Cubic Sn2FeTaO6 from first principles

This crystal was modelled from Pb2FeTaO6 (Fm-3m) by replacing Pb by Sn.

How was it computed?
PBEsol: plane-wave DFT (VASP), gave the structure
MACE-MPA-0: machine-learned potential, relaxed for itself
r2SCAN: meta-GGA DFT (VASP), at the PBEsol geometry

Computing times, on virtual CPUs of a shared server
Method | k-points | One run
PBEsol (VASP) | 7×7×7 | 3.6 min on 1 CPU
r2SCAN (VASP) | 7×7×7 | 4.1 min on 2 CPUs
MACE-MPA-0 | n/a | under 1 s on 1 CPU
One run is the wall time to compute the 10-atom cell from scratch, at fixed geometry with those k-points, plus any analysis of its bands, orbitals and charges, which differs between methods.

A machine-learned potential finds that this structure, once disturbed, distorts and gains at least 64 meV per atom. Bulk Sn2FeTaO6 was computed with parallel spins. At its relaxed geometry under PBEsol, one antiparallel start ends about 405 meV per magnetic atom lower, so the moment, gap and stability given are not the ground state's.

Where are the atoms?
data_Sn2FeTaO6
_symmetry_space_group_name_H-M 'Fm-3m'
_symmetry_Int_Tables_number 225
_cell_length_a 7.937
_cell_length_b 7.937
_cell_length_c 7.937
_cell_angle_alpha 90
_cell_angle_beta 90
_cell_angle_gamma 90
loop_
_atom_site_label
_atom_site_fract_x
_atom_site_fract_y
_atom_site_fract_z
O1 0 0 0.2492
Fe1 0 0 0.5
Ta1 0 0 0
Sn1 0.25 0.25 0.25

What is known of its stability?
At 0 K, MACE-MPA-0 finds it unstable, with imaginary vibration at the zone centre (down to 171i cm⁻¹).

What does the calculation predict?
Property | PBEsol | MACE-MPA-0 | r2SCAN
Band gap (eV) | 0.00 | n/a | 1.03
Formation energy (eV/atom) | −1.714 | n/a | n/a
Spin moment per atom (μB) | 0.49 | n/a | 0.50
Volume per atom (Å³) | 12.50 | 13.08 | n/a

It has no band gap in PBEsol, and the states at the Fermi level are mainly Fe d and O p. In ABINIT, PBEsol gives a band gap of 0.17 eV.